Relaxed structures: NiO2

The crystal structure of NiO2 was changed from P-3m1 to rutile, anatase or fluorite. The composition was held, and the atoms and the lattice relaxed within each structure's symmetry.

NiO2 (P-3m1), relaxed in rVV10 (our DFT code):
{"group": "P-3m1", "cell": {"a": 2.843, "c": 4.282}, "sites": [["Ni", "1a", 0, 0, 0], ["O", "2d", "1/3", "2/3", 0.2215]]}

NiO2 (P-3m1), relaxed in LDA (SIESTA):
{"group": "P-3m1", "cell": {"a": 2.769, "c": 4.059}, "sites": [["Ni", "1a", 0, 0, 0], ["O", "2d", "1/3", "2/3", 0.2287]]}

NiO2 (P42/mnm), spin-polarized, unstable to distortion according to a learned potential, relaxed in r2SCAN+rVV10 (our DFT code):
{"group": "P4_2/mnm", "cell": {"a": 4.248, "c": 2.866}, "sites": [["Ni", "2a", 0, 0, 0], ["O", "4f", 0.1942, 0.8058, 0.5]]}

NiO2 (P42/mnm), spin-polarized, unstable to distortion according to a learned potential, relaxed in rVV10 (our DFT code):
{"group": "P4_2/mnm", "cell": {"a": 4.338, "c": 2.94}, "sites": [["Ni", "2a", 0, 0, 0], ["O", "4f", 0.1944, 0.8056, 0.5]]}

NiO2 (P42/mnm), spin-polarized, unstable to distortion according to a learned potential, relaxed in LDA (SIESTA):
{"group": "P4_2/mnm", "cell": {"a": 4.215, "c": 2.871}, "sites": [["Ni", "2a", 0, 0, 0], ["O", "4f", 0.1944, 0.8056, 0.5]]}

NiO2 (I41/amd), unstable to distortion according to a learned potential, relaxed in r2SCAN+rVV10 (our DFT code):
{"group": "I4_1/amd", "origin": 2, "cell": {"a": 3.642, "c": 8.742}, "sites": [["Ni", "4a", 0, 0.25, 0.875], ["O", "8e", 0, 0.25, 0.0834]]}

NiO2 (I41/amd), unstable to distortion according to a learned potential, relaxed in rVV10 (our DFT code):
{"group": "I4_1/amd", "origin": 2, "cell": {"a": 3.705, "c": 9.111}, "sites": [["Ni", "4a", 0, 0.25, 0.875], ["O", "8e", 0, 0.25, 0.0793]]}

NiO2 (Fm-3m), relaxed in rVV10 (our DFT code):
{"group": "Fm-3m", "cell": {"a": 4.741}, "sites": [["Ni", "4a", 0, 0, 0], ["O", "8c", 0.25, 0.25, 0.25]]}
